MgAgO2 (Cmmm)

This crystal was derived from SrAgO2 (Cmmm) by replacing Sr by Mg.

Method
The geometry is from r2SCAN (VASP, 520 eV cutoff) under symmetry constraints. Single-point runs followed with the hybrid HSE06 (VASP). Values from the machine-learned potential MACE-MPA-0 follow a separate relaxation.

Computing times, on virtual CPUs of a shared Intel Xeon server
Method | k-points | One run
r2SCAN (VASP) | 6×6×11 | 1.7 min on 2 CPUs
SCAN (VASP) | 6×6×11 | 5.2 min on 1 CPU
HSE06 (VASP) | 6×6×10 | 23 min on 16 CPUs
MACE-MPA-0 | n/a | under 1 s on 1 CPU
One run is the wall time to compute the 8-atom cell from scratch, at fixed geometry with those k-points, plus any analysis of its bands, orbitals and charges, which differs between methods. HSE06 (VASP) takes its exact exchange from every second k-point along each axis.

The relaxed crystal lies within 0.1 Å of the higher symmetry P4/mmm. In a test of crystals so near a higher symmetry, about one in twenty had stopped over 1 meV per atom short of its minimum. HSE06 tends to make a metal's bands too wide and its moments too large, so a GGA is often nearer to measurement. The density of states is a broadened average over interpolated bands, and can be 20% or more from the value at the Fermi level itself.

Structure
Orthorhombic, Cmmm (No. 65), with a = 6.316 Å, b = 8.867 Å, c = 3.160 Å
O 4h (0.243, 0, 1/2), 4i (0, 0.255, 0)
Mg 4f (1/4, 1/4, 1/2)
Ag 2a (0, 0, 0), 2b (0, 1/2, 0)

Stability
At 0 K, PBEsol in the program VASP finds it unstable, with imaginary vibration at the zone centre (down to 162i cm⁻¹).

Properties
Formation energy (eV/atom): r2SCAN gives −1.473, MACE-MPA-0 gives −1.403
Volume per atom (Å³): r2SCAN gives 11.06, MACE-MPA-0 gives 11.37
Bulk modulus (GPa): MACE-MPA-0 gives 138
Density of states at E_F (states/eV per atom): r2SCAN gives 0.25, HSE06 gives 0.16

It has no band gap in r2SCAN, and the states at the Fermi level are mainly Ag d and O p. It has none in HSE06 either.